Crystal record: NaAsSeTe (R3m)

This crystal was modelled from NaSbSeTe (R3m; itself made from PbTe by substitution) by replacing Sb by As.

Method
We optimised the atoms and lattice with plane-wave PBEsol in VASP, keeping the symmetry. We then ran the hybrid HSE06@PBE (GPAW) on the result. For comparison we relaxed it with the machine-learned potential PET-MAD-S 1.6.

Computing times, on virtual CPUs of a shared server
Method | k-points | One run
PBEsol (VASP) | 8×8×8 | not given
r2SCAN (GPAW) | 8×8×8 | 6.6 min on 2 CPUs
HSE06@PBE (GPAW) | 4×4×4 | 90 s on 2 CPUs
PET-MAD-S 1.6 | n/a | under 1 s on 1 CPU
One run is the wall time to compute the 4-atom cell from scratch, at fixed geometry with those k-points, plus any analysis of its bands, orbitals and charges, which differs between methods.

The HSE06@PBE k-mesh misses a band edge, which was reached by a step of 0.46 eV along the PBEsol bands. Spin-orbit coupling is left out of the properties listed below, though the crystal holds Te.

Structure
data_NaAsSeTe
_symmetry_space_group_name_H-M 'R3m'
_symmetry_Int_Tables_number 160
_cell_length_a 4.018
_cell_length_b 4.018
_cell_length_c 21.667
_cell_angle_alpha 90
_cell_angle_beta 90
_cell_angle_gamma 120
loop_
_atom_site_label
_atom_site_fract_x
_atom_site_fract_y
_atom_site_fract_z
Na1 0 0 0.2592
Se1 0 0 0.0103
As1 0 0 0.7439
Te1 0 0 0.4866

Properties
Band gap (eV): PBEsol gives 0.83, HSE06@PBE gives 1.42
Formation energy (eV/atom): PBEsol gives −0.436, PET-MAD-S 1.6 gives −0.499
Volume per atom (Å³): PBEsol gives 25.24, PET-MAD-S 1.6 gives 26.03
Bulk modulus (GPa): PBEsol gives 39, PET-MAD-S 1.6 gives 37
Harmonic-mean electron mass (m_e): PBEsol gives 0.122

In PBEsol the gap is indirect; the valence edge is mainly Se p and Te p.

Stability
At 0 K, PBEsol finds no imaginary vibration at the zone centre, though PET-MAD-S 1.6 finds it unstable, with imaginary vibration in a supercell of 16 atoms (down to 41i cm⁻¹).